Orthorhombic Ba2CdS3 from first principles

This crystal was built from Ba2SrS3 (Immm) by replacing Sr by Cd.

r2SCAN: meta-GGA DFT (our DFT code), gave the structure
HSE06: hybrid DFT (Quantum ESPRESSO), at the r2SCAN geometry
PBEsol: plane-wave DFT (our DFT code), relaxed for itself

Computing times, on virtual CPUs of a shared AMD EPYC server
Method | k-points | One run
r2SCAN (our DFT code) | 6×6×6 | 54 s on 1 CPU
PBEsol (our DFT code) | 6×6×6 | 27 s on 1 CPU
v2-sregTM (VASP) | 6×6×6 | not given
GLLB-SC (GPAW) | 6×6×6 | not given
HSEsol (VASP) | 3×3×3 | not given
HSE06 (Quantum ESPRESSO) | 3×3×3 | not given
One run is the wall time to compute the 6-atom cell from scratch, at fixed geometry with those k-points, plus any analysis of its bands, orbitals and charges, which differs between methods.

A machine-learned potential finds that this structure, once disturbed, distorts and gains at least 37 meV per atom. The HSE06 k-mesh misses a band edge, which was reached by a step of 0.31 eV along the r2SCAN bands. The formation energy's elemental references include the S8 molecule.

data_Ba2CdS3
_symmetry_space_group_name_H-M 'Immm'
_symmetry_Int_Tables_number 71
_cell_length_a 4.259
_cell_length_b 6.289
_cell_length_c 12.843
_cell_angle_alpha 90
_cell_angle_beta 90
_cell_angle_gamma 90
loop_
_atom_site_label
_atom_site_fract_x
_atom_site_fract_y
_atom_site_fract_z
S1 0 0.5 0
S2 0.5 0 0.1427
Cd1 0 0 0
Ba1 0 0 0.3319

Band gap (eV): r2SCAN gives 2.31, HSE06 gives 2.62, PBEsol gives 1.83
Formation energy (eV/atom): r2SCAN gives −1.778, PBEsol gives −1.535
Volume per atom (Å³): r2SCAN gives 28.67, PBEsol gives 27.52
Harmonic-mean electron mass (m_e): r2SCAN gives 0.336, PBEsol gives 0.289
Mean electronic permittivity: r2SCAN gives 5.42, PBEsol gives 6.28

In r2SCAN the gap is indirect; the valence edge is mainly S p. GLLB-SC in the program GPAW disagrees on the band gap, giving 3.38 eV.

At 0 K, r2SCAN finds it unstable, with imaginary vibration at the zone centre (down to 101i cm⁻¹).